Relaxed structures: ScTaO4

In ScTaO4, every Sc atom was replaced by Al, Y or Lu. Each began in the structure of ScTaO4, and the atoms and the lattice relaxed within its symmetry.

LuTaO4 (Pnc2), held on the lattice of ScTaO4, relaxed in PBEsol (doubtful):
{"group": "Pnc2", "cell": {"a": 5.125, "b": 4.771, "c": 5.665}, "sites": [["Lu", "2a", 0, 0, 0.5482], ["O", "4c", 0.2016, 0.7061, 0.3441], ["O", "4c", 0.3319, 0.2423, 0.1609], ["Ta", "2b", 0.5, 0, 0.9417]]}
